Crystal record: DyCoGa3 (Pm-3m)

The starting structure is that of TbRuGa3 (Pm-3m), with Tb replaced by Dy, and Ru replaced by Co.

VASP relaxed the atoms and the lattice in PBE, with PBE PAW potentials (Co, Ga_d, Dy_3), a 520 eV cutoff, Gaussian smearing of 0.1 eV and 4×4×4 k-points along the computed cell's own vectors. The spins are collinear and spin–orbit coupling is left out, so no moment has an orbital part. An atom's moment is the part within a sphere round it, so the atoms' moments needn't add up to the cell's.

Computing times, on virtual CPUs of a shared server
Method | k-points | Work | Runs | Total CPU time
PBE (VASP) | 4×4×4 | 1 cell of 15 atoms, relaxed | 3 | 71 min
A total includes any relaxation, mostly from another method's geometry, and further runs for band edges, spin states, other properties or references, whose cells and meshes can differ.

The 4f electrons of Dy are frozen in the core, as in Dy³⁺, so no computed moment includes theirs. By Hund's rules the free ion has 10 μB, from spin and orbit together, and a crystal's field can lower that. The PBE formation energy is against the pure elements, each relaxed by the same method, and has no fitted corrections. In a test on known compounds, such values lay typically 0.05 eV per atom from measured enthalpies, and over 0.18 in one case of ten. It doesn't show whether the crystal is stable against other compounds.

Net spin moment of the 15-atom cell, without the 4f electrons of Dy: PBE gives 0.46 μB
Formation energy: PBE gives −0.488 eV/atom
Volume: PBE gives 16.82 Å³ per atom

In PBE the state given has parallel spins, and no gap or one of under 0.1 eV. Its spins started with sizes of 2.5 μB on Co. The crystal was first relaxed from a start with parallel spins, and one other pattern of signs was then tried at that geometry. That ended with much the same moments as the first. An order that wasn't tried may lie lower. The relaxation kept the symmetry of the atoms and their starting spins. Any distortions of under 0.02 Å were then averaged out.

The crystal is cubic (Pm-3m). Its 15-atom cell in extended XYZ format, in Å:
15
Lattice="6.3187 0 0 0 6.3187 0 0 0 6.3187" pbc="T T T"
Co 0 0 3.159
Co 0 3.159 0
Co 3.159 0 0
Ga 3.159 3.159 3.159
Ga 1.322 1.322 4.997
Ga 1.322 4.997 1.322
Ga 4.997 1.322 1.322
Ga 4.997 4.997 4.997
Ga 4.997 4.997 1.322
Ga 4.997 1.322 4.997
Ga 1.322 4.997 4.997
Ga 1.322 1.322 1.322
Dy 3.159 3.159 0
Dy 3.159 0 3.159
Dy 0 3.159 3.159

Spin moments in μB, without the 4f electrons of Dy, in the same order of atoms:
PBE: 0.15 0.15 0.15 0.00 0.00 0.00 0.00 0.00 0.00 0.00 0.00 0.00 0.00 0.00 0.00